Relaxed structures: Mn5B2Ge

One point defect at a time was put into Mn5B2Ge: Ge vacancy; B-on-Ge antisite. The perfect cell has 32 atoms. Its lattice was held, and the atoms relaxed.

Mn5B2Ge (Fmmm), spin-polarized, relaxed in PBEsol:
{"group": "Fmmm", "cell": {"a": 7.844, "b": 7.844, "c": 10.322}, "sites": [["B", "8g", 0.1218, 0, 0], ["B", "8h", 0, 0.1219, 0.5], ["Ge", "8f", 0.25, 0.25, 0.25], ["Mn", "8e", 0.25, 0.25, 0], ["Mn", "16m", 0, 0.1672, 0.1318], ["Mn", "16n", 0.1669, 0, 0.3681]]}

A neutral Ge vacancy in Mn5B2Ge (Fmmm), 32-atom cell, spin-polarized, relaxed in PBEsol:
{"group": "C222", "cell": {"a": 7.844, "b": 10.322, "c": 7.844}, "sites": [["B", "4k", 0.25, 0.25, 0.1257], ["B", "4k", 0.25, 0.25, 0.3697], ["B", "8l", 0.1285, 0.2516, 0.7556], ["Ge", "2b", 0, 0.5, 0], ["Ge", "2c", 0, 0.5, 0.5], ["Ge", "2d", 0, 0, 0.5], ["Mn", "4g", 0, 0.254, 0], ["Mn", "4h", 0, 0.2477, 0.5], ["Mn", "8l", 0.0795, 0.1118, 0.2367], ["Mn", "8l", 0.0857, 0.3823, 0.2508], ["Mn", "8l", 0.2338, 0.11, 0.9218], ["Mn", "8l", 0.2495, 0.1185, 0.5867]]}

A neutral B-on-Ge antisite in Mn5B2Ge (Fmmm), 32-atom cell, spin-polarized, relaxed in PBEsol:
{"group": "C222", "cell": {"a": 7.844, "b": 10.322, "c": 7.844}, "sites": [["B", "2a", 0, 0, 0], ["B", "4k", 0.25, 0.25, 0.1271], ["B", "4k", 0.25, 0.25, 0.369], ["B", "8l", 0.1294, 0.2511, 0.7539], ["Ge", "2b", 0, 0.5, 0], ["Ge", "2c", 0, 0.5, 0.5], ["Ge", "2d", 0, 0, 0.5], ["Mn", "4g", 0, 0.2519, 0], ["Mn", "4h", 0, 0.2473, 0.5], ["Mn", "8l", 0.0799, 0.1103, 0.2347], ["Mn", "8l", 0.0838, 0.3814, 0.2507], ["Mn", "8l", 0.2341, 0.1102, 0.921], ["Mn", "8l", 0.25, 0.3816, 0.585]]}
